Relaxed structures: WTiSn2S8

In WTiSn2S8, a fraction x of the Sn atoms was replaced by Zr. Every composition used one cell of 12 atoms with 2 of these sites, and the atoms and the lattice relaxed.

WTiSn2S8 (C2/m), relaxed in N12 (VASP):
{"group": "C2/m", "cell": {"a": 12.321, "b": 7.437, "c": 6.76, "beta": 122.91}, "sites": [["S", "4i", 0.2289, 0, 0.2178], ["S", "4i", 0.2318, 0, 0.7426], ["S", "8j", 0.0014, 0.2306, 0.2477], ["Sn", "4f", 0.25, 0.25, 0.5], ["Ti", "2c", 0, 0, 0.5], ["W", "2a", 0, 0, 0]]}

WTiSn2S8 (C2/m), relaxed in r2SCAN+D3(BJ)-ATM (our DFT code):
{"group": "C2/m", "cell": {"a": 12.402, "b": 7.393, "c": 6.872, "beta": 123.23}, "sites": [["S", "4i", 0.231, 0, 0.2197], ["S", "4i", 0.2345, 0, 0.7468], ["S", "8j", 0.0005, 0.2341, 0.246], ["Sn", "4f", 0.25, 0.25, 0.5], ["Ti", "2c", 0, 0, 0.5], ["W", "2a", 0, 0, 0]]}

WTiSn2S8 (C2/m), relaxed in HSE06 (our DFT code):
{"group": "C2/m", "cell": {"a": 12.487, "b": 7.478, "c": 6.915, "beta": 123.34}, "sites": [["S", "4i", 0.2287, 0, 0.2215], ["S", "4i", 0.2311, 0, 0.742], ["S", "8j", 0.0017, 0.2289, 0.2463], ["Sn", "4f", 0.25, 0.25, 0.5], ["Ti", "2c", 0, 0, 0.5], ["W", "2a", 0, 0, 0]]}

WTiSn2S8 (C2/m), relaxed in HSEsol (our DFT code):
{"group": "C2/m", "cell": {"a": 12.322, "b": 7.368, "c": 6.812, "beta": 123.13}, "sites": [["S", "4i", 0.2301, 0, 0.2195], ["S", "4i", 0.2327, 0, 0.7466], ["S", "8j", 0.0008, 0.2326, 0.2465], ["Sn", "4f", 0.25, 0.25, 0.5], ["Ti", "2c", 0, 0, 0.5], ["W", "2a", 0, 0, 0]]}

WTiZrSnS8 (P-1), relaxed in PBEsol (our DFT code):
{"group": "P-1", "cell": {"a": 6.729, "b": 6.916, "c": 7.291, "alpha": 91.08, "beta": 116.93, "gamma": 118.28}, "sites": [["S", "2i", 0.0147, 0.2366, 0.7642], ["S", "2i", 0.0203, 0.7674, 0.7662], ["S", "2i", 0.4725, 0.2366, 0.2275], ["S", "2i", 0.4995, 0.2523, 0.776], ["Sn", "1f", 0.5, 0, 0.5], ["Ti", "1d", 0.5, 0, 0], ["W", "1a", 0, 0, 0], ["Zr", "1c", 0, 0.5, 0]]}

WTiZrSnS8 (P-1), relaxed in N12 (VASP):
{"group": "P-1", "cell": {"a": 6.723, "b": 6.92, "c": 7.286, "alpha": 90.95, "beta": 117.02, "gamma": 118.23}, "sites": [["S", "2i", 0.0102, 0.2349, 0.7653], ["S", "2i", 0.0223, 0.7691, 0.7703], ["S", "2i", 0.4698, 0.2313, 0.2267], ["S", "2i", 0.4963, 0.7503, 0.2229], ["Sn", "1f", 0.5, 0, 0.5], ["Ti", "1d", 0.5, 0, 0], ["W", "1a", 0, 0, 0], ["Zr", "1c", 0, 0.5, 0]]}

WTiZrSnS8 (P-1), relaxed in r2SCAN+D3(BJ)-ATM (our DFT code):
{"group": "P-1", "cell": {"a": 6.843, "b": 7.018, "c": 7.279, "alpha": 90.92, "beta": 117.52, "gamma": 118.47}, "sites": [["S", "2i", 0.0086, 0.2342, 0.7621], ["S", "2i", 0.0186, 0.7678, 0.7664], ["S", "2i", 0.4722, 0.2338, 0.23], ["S", "2i", 0.4989, 0.7501, 0.2262], ["Sn", "1f", 0.5, 0, 0.5], ["Ti", "1d", 0.5, 0, 0], ["W", "1a", 0, 0, 0], ["Zr", "1c", 0, 0.5, 0]]}

WTiZrSnS8 (P-1), relaxed in HSE06 (our DFT code):
{"group": "P-1", "cell": {"a": 6.866, "b": 7.074, "c": 7.36, "alpha": 91.05, "beta": 117.18, "gamma": 118.55}, "sites": [["S", "2i", 0.0051, 0.2309, 0.7657], ["S", "2i", 0.0212, 0.7698, 0.7727], ["S", "2i", 0.4675, 0.2263, 0.2278], ["S", "2i", 0.4945, 0.7509, 0.2188], ["Sn", "1f", 0.5, 0, 0.5], ["Ti", "1d", 0.5, 0, 0], ["W", "1a", 0, 0, 0], ["Zr", "1c", 0, 0.5, 0]]}

WTiZrSnS8 (P-1), relaxed in HSEsol (our DFT code):
{"group": "P-1", "cell": {"a": 6.77, "b": 6.968, "c": 7.249, "alpha": 91.18, "beta": 117.06, "gamma": 118.42}, "sites": [["S", "2i", 0.0073, 0.2318, 0.7624], ["S", "2i", 0.0205, 0.7683, 0.7682], ["S", "2i", 0.4706, 0.2314, 0.2297], ["S", "2i", 0.4981, 0.7493, 0.2214], ["Sn", "1f", 0.5, 0, 0.5], ["Ti", "1d", 0.5, 0, 0], ["W", "1a", 0, 0, 0], ["Zr", "1c", 0, 0.5, 0]]}

WTiZr2S8 (C2/m), relaxed in PBEsol (our DFT code):
{"group": "C2/m", "cell": {"a": 11.783, "b": 7.238, "c": 6.735, "beta": 123.33}, "sites": [["S", "4i", 0.2457, 0, 0.2594], ["S", "4i", 0.2468, 0, 0.7339], ["S", "8j", 0.0069, 0.2397, 0.2555], ["Ti", "2c", 0, 0, 0.5], ["W", "2a", 0, 0, 0], ["Zr", "4e", 0.25, 0.25, 0]]}

WTiZr2S8 (C2/m), relaxed in r2SCAN+D3(BJ)-ATM (our DFT code):
{"group": "C2/m", "cell": {"a": 11.953, "b": 7.326, "c": 6.834, "beta": 123.48}, "sites": [["S", "4i", 0.2436, 0, 0.2531], ["S", "4i", 0.2451, 0, 0.737], ["S", "8j", 0.0049, 0.2361, 0.2529], ["Ti", "2c", 0, 0, 0.5], ["W", "2a", 0, 0, 0], ["Zr", "4e", 0.25, 0.25, 0]]}

WTiZr2S8 (C2/m), relaxed in HSE06 (our DFT code):
{"group": "C2/m", "cell": {"a": 11.983, "b": 7.382, "c": 6.835, "beta": 123.25}, "sites": [["S", "4i", 0.2415, 0, 0.2489], ["S", "4i", 0.2434, 0, 0.7372], ["S", "8j", 0.0031, 0.2331, 0.2516], ["Ti", "2c", 0, 0, 0.5], ["W", "2a", 0, 0, 0], ["Zr", "4e", 0.25, 0.25, 0]]}

WTiZr2S8 (C2/m), relaxed in HSEsol (our DFT code):
{"group": "C2/m", "cell": {"a": 11.816, "b": 7.279, "c": 6.748, "beta": 123.29}, "sites": [["S", "4i", 0.2437, 0, 0.2544], ["S", "4i", 0.245, 0, 0.7351], ["S", "8j", 0.0053, 0.2363, 0.2541], ["Ti", "2c", 0, 0, 0.5], ["W", "2a", 0, 0, 0], ["Zr", "4e", 0.25, 0.25, 0]]}
